Trigonal BaNi2Hf2O8 from first principles

The starting structure is that of BaNi2V2O8 (R-3), with V replaced by Hf.

Method
VASP relaxed the atoms and the lattice in PBE+U, with PBE PAW potentials (O, Ni_pv, Ba_sv_GW, Hf_pv), a 520 eV cutoff, Gaussian smearing of 0.05 eV, U = 6.2 eV on Ni d and 5×5×5 k-points along the computed cell's own vectors. r2SCAN was run once at that geometry, with no U, from the same starting spins. The spins are collinear and spin–orbit coupling is left out, so no moment has an orbital part. An atom's moment is the part within a sphere round it, so the atoms' moments needn't add up to the cell's. In a test, such moments on V to Ni lay typically 0.2 to 0.4 μB from measured ordered moments. In a test, a search of spin orders like the one below ended with antiparallel spins for three in four known antiferromagnets, and with parallel ones for seven in eight ferromagnets.

Computing times, on virtual CPUs of a shared Intel Xeon server
Method | k-points | Work | Runs | Total CPU time
PBE+U (VASP) | 5×5×5 | 1 cell of 13 atoms, relaxed | 30 | 11 h
r2SCAN (VASP) | 5×5×5 | 1 cell of 13 atoms, fixed geometry | 1 | 3.9 h
A total includes any relaxation, mostly from another method's geometry, and further runs for band edges, spin states, other properties or references, whose cells and meshes can differ.

A machine-learned potential finds that the relaxed structure, once disturbed, distorts and gains about 90 meV per atom or more. With Hf_pv and the usual pseudopotentials for O and N, hafnium's oxides and nitrides have formation energies up to about 0.1 eV per atom more negative than with more precise ones. The PBE+U formation energy is against the pure elements, each relaxed by the same method but with no U on Ni. It includes the fitted corrections of Wang et al. (2021) that the Materials Project uses: −0.687 eV for each O and −2.541 eV for each Ni. In a test on known compounds, such values lay typically 0.05 eV per atom from measured enthalpies, and over 0.18 in one case of ten. It doesn't show whether the crystal is stable against other compounds.

Structure
The crystal is trigonal (R-3). Its 13-atom cell in extended XYZ format, in Å:
13
Lattice="-5.1338 0 0 2.5669 -4.446 0 2.5669 1.482 8.6533" pbc="T T T"
O -2.567 -1.482 0.673
O 2.567 -1.482 7.98
O -3.527 0.139 3.195
O -0.683 -1.461 3.195
O 1.643 -3.124 3.195
O 3.527 -3.103 5.458
O 0.683 -1.503 5.458
O -1.643 0.16 5.458
Ni 0 -2.964 4.296
Ni 0 0 4.357
Ba 0 0 0
Hf -2.567 -1.482 2.553
Hf 2.567 -1.482 6.1

Spin moments in μB, in the same order of atoms:
PBE+U: 0.00 0.00 0.00 0.00 0.00 0.00 0.00 0.00 2.17 −2.17 0.00 0.00 0.00
r2SCAN: 0.00 0.00 0.00 0.00 0.00 0.00 0.00 0.00 −1.02 1.03 0.00 0.00 0.00

Results
Net spin moment of the 13-atom cell: PBE+U gives 0.00 μB, r2SCAN gives 0.01 μB
Formation energy: PBE+U gives −2.442 eV/atom
Volume: PBE+U gives 15.19 Å³ per atom

In PBE+U the state given has antiparallel spins that cancel, and a gap at the computed k-points. Its spins started with sizes of 3 μB on Ni. The crystal was first relaxed from a start with parallel spins, and two other patterns of signs were then tried at that geometry. The lower lay 5 meV per atom of Ni below the first state, so it was relaxed in its turn and is the one given. The first had parallel spins, with a net moment of 6.00 μB for this cell. So small a difference leaves the true order open. The relaxation kept the symmetry of the atoms and their starting spins. Any distortions of under 0.02 Å were then averaged out. r2SCAN reached another spin state than PBE+U did.